FePd4CoPt3 (Cm)

This crystal was modelled from FePd4Ni4 (C2/m) by replacing Ni by Pt, then replacing 25% of the Pt by Co in an ordered pattern.

How was it computed?
PBEsol: plane-wave DFT (our DFT code), gave the structure
HSE06: hybrid DFT (our DFT code), at the PBEsol geometry
MACE-MPA-0: machine-learned potential, relaxed for itself

Computing times, on virtual CPUs of a shared Intel Xeon server
Method | k-points | One run
PBEsol (our DFT code) | 9×9×4 | 3.3 min on 4 CPUs
r2SCAN (VASP) | 9×9×4 | not given
HSE06 (our DFT code) | 9×9×4 | 5.4 min on 16 CPUs
HISS (our DFT code) | 9×9×4 | 6.9 min on 16 CPUs
MACE-MPA-0 | n/a | under 1 s on 1 CPU
One run is the wall time to compute the 9-atom cell from scratch, at fixed geometry with those k-points, plus any analysis of its bands, orbitals and charges, which differs between methods.

HSE06 tends to make a metal's bands too wide and its moments too large, so a GGA is often nearer to measurement. Bulk FePd4CoPt3 was computed with parallel spins. At its relaxed geometry under PBEsol, the lower of two antiparallel starts ends about 20 meV per magnetic atom higher, and no other order was tried.

What does the calculation predict?
Property | Method and value
Formation energy (eV/atom) | PBEsol gives −0.045, MACE-MPA-0 gives −0.066
Spin moment per atom (μB) | PBEsol gives 0.79, HSE06 gives 0.93
Volume per atom (Å³) | PBEsol gives 14.08, MACE-MPA-0 gives 14.77
Bulk modulus (GPa) | MACE-MPA-0 gives 196

It has no band gap in PBEsol, and the states at the Fermi level are mainly Pt d, Pd d and Co d. It has none in HSE06 or HISS either.

What is known of its stability?
At 0 K, MACE-MPA-0 finds no imaginary vibration in a supercell of 72 atoms.

Where are the atoms?
data_FePd4CoPt3
_symmetry_space_group_name_H-M 'Cm'
_symmetry_Int_Tables_number 8
_cell_length_a 8.564
_cell_length_b 3.835
_cell_length_c 8.113
_cell_angle_alpha 90
_cell_angle_beta 108.03
_cell_angle_gamma 90
loop_
_atom_site_label
_atom_site_fract_x
_atom_site_fract_y
_atom_site_fract_z
Fe1 0.0009 0 0
Co1 0.6657 0 0.223
Pt1 0.3384 0 0.7846
Pt2 0.6634 0 0.5492
Pt3 0.3288 0 0.4389
Pd1 0.0024 0 0.6703
Pd2 0.9986 0 0.3183
Pd3 0.6685 0 0.9034
Pd4 0.3333 0 0.1122